Relaxed structures: MgCd3SeTe3

One point defect at a time was put into MgCd3SeTe3: Se vacancy; Te vacancy (next to 3 Cd and 1 Mg). The perfect cell has 32 atoms. Its lattice was held, and the atoms relaxed.

MgCd3SeTe3 (Amm2), relaxed in r2SCAN+D3(BJ):
{"group": "Amm2", "cell": {"a": 4.531, "b": 9.04, "c": 12.739}, "sites": [["Cd", "2a", 0, 0, 0.5084], ["Cd", "4e", 0.5, 0.2403, 0.7456], ["Mg", "2a", 0, 0, 0.0008], ["Se", "2b", 0.5, 0, 0.6236], ["Te", "2b", 0.5, 0, 0.1232], ["Te", "4d", 0, 0.2484, 0.8764]]}

A neutral Se vacancy in MgCd3SeTe3 (Amm2), 32-atom cell, relaxed in HSE06:
31
Lattice="9.1159 0 0 -4.5579 -9.0992 0 0 0 -12.8351" pbc="T T T"
Cd 0.047 -4.627 -12.804
Cd 4.605 -4.476 -12.804
Mg 0.068 -0.002 -12.833
Se 2.305 -4.553 -11.259
Se -2.253 -4.55 -11.259
Te 6.867 -0.002 -11.272
Te 2.316 -0.002 -11.224
Cd 2.35 -6.757 -9.666
Cd -2.386 -6.717 -9.658
Cd 2.172 -2.385 -9.658
Cd 6.908 -2.345 -9.666
Te -0.034 -6.751 -8.039
Te 4.524 -2.351 -8.039
Te 4.515 -6.938 -7.841
Te -0.043 -2.164 -7.841
Cd 3.775 -0.002 -6.745
Mg 4.559 -4.586 -6.358
Mg 0.001 -4.517 -6.358
Cd 8.663 -0.002 -5.73
Te 2.293 -4.739 -4.782
Te 6.851 -4.363 -4.782
Se 2.144 -0.002 -4.723
Cd 2.534 -7.401 -3.503
Cd 7.092 -1.701 -3.503
Cd -2.172 -6.792 -3.239
Cd 2.386 -2.311 -3.239
Te 0.208 -6.909 -1.726
Te 4.766 -2.193 -1.726
Te 4.629 -6.837 -1.602
Te 0.071 -2.265 -1.602
Mg 4.571 -0.002 -0.035

A neutral Se vacancy in MgCd3SeTe3 (Amm2), 32-atom cell, relaxed in PBEsol:
31
Lattice="9.0381 0 0 -4.5191 -9.0177 0 0 0 -12.7027" pbc="T T T"
Cd 0.043 -4.595 -12.681
Cd 4.562 -4.426 -12.681
Se -2.236 -4.514 -11.146
Se 2.283 -4.506 -11.146
Te 2.288 -0.002 -11.087
Te 6.799 -0.002 -11.149
Cd 2.331 -6.693 -9.568
Cd 6.85 -2.328 -9.568
Cd -2.372 -6.658 -9.547
Cd 2.147 -2.363 -9.547
Te -0.032 -6.688 -7.963
Te 4.487 -2.333 -7.963
Te 4.47 -6.897 -7.749
Te -0.049 -2.123 -7.749
Cd 3.724 -0.002 -6.682
Mg 0.004 -4.474 -6.271
Mg 4.523 -4.547 -6.271
Cd 8.59 -0.002 -5.671
Te 2.274 -4.737 -4.694
Te 6.793 -4.284 -4.694
Se 2.113 -0.002 -4.658
Cd 2.532 -7.418 -3.503
Cd 7.051 -1.603 -3.503
Cd -2.145 -6.716 -3.2
Cd 2.374 -2.305 -3.2
Te 0.235 -6.844 -1.736
Te 4.754 -2.177 -1.736
Te 4.58 -6.763 -1.603
Te 0.061 -2.258 -1.603
Mg 0.064 -0.002 -0.004
Mg 4.514 -0.002 -0.044

A neutral Se vacancy in MgCd3SeTe3 (Amm2), 32-atom cell, relaxed in r2SCAN:
31
Lattice="9.1125 0 0 -4.5562 -9.0925 0 0 0 -12.817" pbc="T T T"
Cd 0.042 -4.629 -12.791
Cd 4.598 -4.467 -12.791
Te 6.866 -0.002 -11.257
Se -2.254 -4.549 -11.245
Se 2.302 -4.546 -11.245
Te 2.317 -0.002 -11.206
Cd 2.358 -6.75 -9.653
Cd 6.915 -2.346 -9.653
Cd -2.384 -6.713 -9.639
Cd 2.173 -2.383 -9.639
Te -0.027 -6.745 -8.025
Te 4.529 -2.35 -8.025
Te 4.517 -6.939 -7.819
Te -0.04 -2.156 -7.819
Cd 3.751 -0.002 -6.74
Mg 4.562 -4.581 -6.339
Mg 0.006 -4.515 -6.339
Cd 8.642 -0.002 -5.709
Te 2.296 -4.75 -4.766
Te 6.852 -4.346 -4.766
Se 2.13 -0.002 -4.708
Cd 2.537 -7.443 -3.526
Cd 7.094 -1.653 -3.526
Cd -2.172 -6.778 -3.23
Cd 2.384 -2.317 -3.23
Te 0.217 -6.907 -1.733
Te 4.773 -2.189 -1.733
Te 4.616 -6.831 -1.605
Te 0.06 -2.264 -1.605
Mg 0.071 -0.002 0.001
Mg 4.568 -0.002 -0.037

A neutral Se vacancy in MgCd3SeTe3 (Amm2), 32-atom cell, relaxed in r2SCAN+D3(BJ):
31
Lattice="9.0614 0 0 -4.5307 -9.0396 0 0 0 -12.7395" pbc="T T T"
Cd 0.04 -4.603 -12.719
Cd 4.571 -4.439 -12.719
Se -2.24 -4.528 -11.18
Se 2.291 -4.515 -11.18
Te 6.829 -0.002 -11.187
Te 2.305 -0.002 -11.14
Cd -2.363 -6.677 -9.575
Cd 2.352 -6.706 -9.596
Cd 2.168 -2.366 -9.575
Cd 6.883 -2.337 -9.596
Te -0.015 -6.704 -7.969
Te 4.516 -2.339 -7.969
Te 4.497 -6.902 -7.765
Te -0.034 -2.14 -7.765
Cd 3.748 -0.002 -6.68
Mg 4.538 -4.556 -6.291
Mg 0.007 -4.487 -6.291
Cd 8.584 -0.002 -5.69
Te 2.282 -4.736 -4.727
Te 6.813 -4.307 -4.727
Se 2.11 -0.002 -4.674
Cd 2.51 -7.431 -3.528
Cd 7.04 -1.611 -3.528
Cd -2.167 -6.736 -3.205
Cd 2.364 -2.307 -3.205
Te 0.221 -6.869 -1.73
Te 4.752 -2.174 -1.73
Te 4.572 -6.791 -1.603
Te 0.041 -2.252 -1.603
Mg 0.069 -0.002 -0.004
Mg 4.543 -0.002 -0.037

A neutral Te vacancy (next to 3 Cd and 1 Mg) in MgCd3SeTe3 (Amm2), 32-atom cell, relaxed in HSE06:
31
Lattice="9.1159 0 0 -4.5579 -9.0992 0 0 0 -12.8351" pbc="T T T"
Cd 0 -4.61 -12.706
Cd 4.558 -4.522 -12.659
Mg 4.558 -0.133 -12.677
Se -2.251 -4.571 -11.2
Se 2.251 -4.571 -11.2
Te 2.198 -0.182 -11.157
Te 6.918 -0.182 -11.157
Cd -2.263 -6.83 -9.765
Cd 2.263 -6.83 -9.765
Cd 1.566 -2.529 -9.417
Cd 7.55 -2.529 -9.417
Te 4.558 -2.284 -8.235
Te 0 -6.804 -8.056
Te 4.558 -6.773 -8.041
Mg 0 -4.389 -6.729
Mg 4.558 -4.41 -6.512
Cd 4.558 -0.099 -6.483
Cd 4.558 -8.6 -5.956
Te -2.208 -4.476 -4.98
Te 2.208 -4.476 -4.98
Se -2.232 -9.07 -4.821
Se 2.232 -9.07 -4.821
Cd -2.213 -6.815 -3.281
Cd 2.213 -6.815 -3.281
Cd 2.253 -2.2 -3.264
Cd 6.863 -2.2 -3.264
Te 4.558 -6.779 -1.644
Te 0 -2.282 -1.571
Te 4.558 -2.283 -1.608
Te 0 -6.932 -1.522
Mg 4.558 -9.061 -0.015

A neutral Te vacancy (next to 3 Cd and 1 Mg) in MgCd3SeTe3 (Amm2), 32-atom cell, relaxed in PBEsol:
31
Lattice="9.0381 0 0 -4.5191 -9.0177 0 0 0 -12.7027" pbc="T T T"
Cd 0 -4.57 -12.566
Cd 4.519 -4.483 -12.525
Mg 4.519 -0.15 -12.52
Se -2.233 -4.538 -11.068
Se 2.233 -4.538 -11.068
Te 2.165 -0.214 -11.005
Te 6.873 -0.214 -11.005
Cd -2.233 -6.786 -9.646
Cd 2.233 -6.786 -9.646
Cd 1.562 -2.528 -9.295
Cd 7.476 -2.528 -9.295
Te 4.519 -2.253 -8.182
Te 0 -6.732 -7.953
Te 4.519 -6.711 -7.962
Mg 0 -4.208 -6.803
Mg 4.519 -4.359 -6.423
Cd 4.519 -0.098 -6.411
Cd 4.519 -8.512 -5.877
Te -2.149 -4.432 -4.953
Te 2.149 -4.432 -4.953
Se -2.202 -8.995 -4.764
Se 2.202 -8.995 -4.764
Cd -2.18 -6.741 -3.267
Cd 2.18 -6.741 -3.267
Cd 2.23 -2.2 -3.237
Cd 6.808 -2.2 -3.237
Te 4.519 -6.694 -1.654
Te 0 -2.273 -1.55
Te 4.519 -2.275 -1.6
Te 0 -6.872 -1.497
Mg 4.519 -8.965 -0.022

A neutral Te vacancy (next to 3 Cd and 1 Mg) in MgCd3SeTe3 (Amm2), 32-atom cell, relaxed in r2SCAN:
31
Lattice="9.1125 0 0 -4.5562 -9.0925 0 0 0 -12.817" pbc="T T T"
Cd 0 -4.604 -12.68
Mg 4.556 -0.139 -12.652
Cd 4.556 -4.516 -12.63
Se -2.249 -4.557 -11.174
Se 2.249 -4.557 -11.174
Te 2.194 -0.192 -11.138
Te 6.918 -0.192 -11.138
Cd -2.259 -6.827 -9.757
Cd 2.259 -6.827 -9.757
Cd 1.537 -2.524 -9.385
Cd 7.575 -2.524 -9.385
Te 4.556 -2.287 -8.238
Te 0 -6.796 -8.044
Te 4.556 -6.777 -8.035
Mg 0 -4.365 -6.739
Mg 4.556 -4.412 -6.508
Cd 4.556 -0.108 -6.48
Cd 4.556 -8.595 -5.94
Te -2.204 -4.471 -4.983
Te 2.204 -4.471 -4.983
Se -2.225 -9.065 -4.816
Se 2.225 -9.065 -4.816
Cd -2.209 -6.807 -3.282
Cd 2.209 -6.807 -3.282
Cd 2.253 -2.201 -3.262
Cd 6.859 -2.201 -3.262
Te 4.556 -6.768 -1.644
Te 0 -2.282 -1.57
Te 4.556 -2.284 -1.606
Te 0 -6.928 -1.513
Mg 4.556 -9.052 -0.018

A neutral Te vacancy (next to 3 Cd and 1 Mg) in MgCd3SeTe3 (Amm2), 32-atom cell, relaxed in r2SCAN+D3(BJ):
31
Lattice="9.0614 0 0 -4.5307 -9.0396 0 0 0 -12.7395" pbc="T T T"
Cd 0 -4.573 -12.6
Mg 4.531 -0.148 -12.565
Cd 4.531 -4.487 -12.54
Se -2.234 -4.521 -11.093
Se 2.234 -4.521 -11.093
Te 2.178 -0.206 -11.062
Te 6.884 -0.206 -11.062
Cd -2.238 -6.792 -9.697
Cd 2.238 -6.792 -9.697
Cd 1.542 -2.505 -9.293
Cd 7.52 -2.505 -9.293
Te 4.531 -2.276 -8.195
Te 0 -6.742 -7.983
Te 4.531 -6.744 -7.993
Mg 0 -4.268 -6.761
Mg 4.531 -4.394 -6.463
Cd 4.531 -0.102 -6.439
Cd 4.531 -8.572 -5.922
Te -2.176 -4.446 -4.972
Te 2.176 -4.446 -4.972
Se -2.21 -9.02 -4.79
Se 2.21 -9.02 -4.79
Cd -2.191 -6.763 -3.271
Cd 2.191 -6.763 -3.271
Cd 2.243 -2.2 -3.248
Cd 6.819 -2.2 -3.248
Te 4.531 -6.72 -1.637
Te 0 -2.27 -1.561
Te 4.531 -2.275 -1.595
Te 0 -6.895 -1.494
Mg 4.531 -8.996 -0.022
